Computed properties of Pb2Pd3Ga (R-3m)

Pb2Pd3Ga was built from Ca2Pd3Ge (R-3m) by replacing Ca by Pb, then replacing Ge by Ga.

Method
PBE: plane-wave DFT, gave the structure
PET-MAD-S 1.6: machine-learned potential, relaxed for itself

Computing times, on virtual CPUs of a shared Intel Xeon (Granite Rapids) server
Method | k-points | One run
PBE | 9×9×9 | 1.7 min on 1 CPU
PET-MAD-S 1.6 | n/a | under 1 s on 1 CPU
One run is the wall time to compute the 6-atom cell from scratch, at fixed geometry with those k-points, plus any analysis of its bands, orbitals and charges, which differs between methods.

A machine-learned potential finds that this structure, once disturbed, distorts and gains at least 21 meV per atom. The density of states is a broadened average over interpolated bands, and can be 20% or more from the value at the Fermi level itself.

Structure
data_Pb2Pd3Ga
_symmetry_space_group_name_H-M 'R-3m'
_symmetry_Int_Tables_number 166
_cell_length_a 5.735
_cell_length_b 5.735
_cell_length_c 12.309
_cell_angle_alpha 90
_cell_angle_beta 90
_cell_angle_gamma 120
loop_
_atom_site_label
_atom_site_fract_x
_atom_site_fract_y
_atom_site_fract_z
Pb1 0 0 0.1274
Ga1 0 0 0.5
Pd1 0 0.5 0

Properties
Formation energy (eV/atom): PBE gives −0.296, PET-MAD-S 1.6 gives −0.318
Volume per atom (Å³): PBE gives 19.48, PET-MAD-S 1.6 gives 18.94
Bulk modulus (GPa): PET-MAD-S 1.6 gives 101
Density of states at E_F (states/eV per atom): PBE gives 0.59

It has no band gap in PBE.

Stability
At 0 K, PET-MAD-S 1.6 finds it unstable, with imaginary vibration at the zone centre (down to 34i cm⁻¹).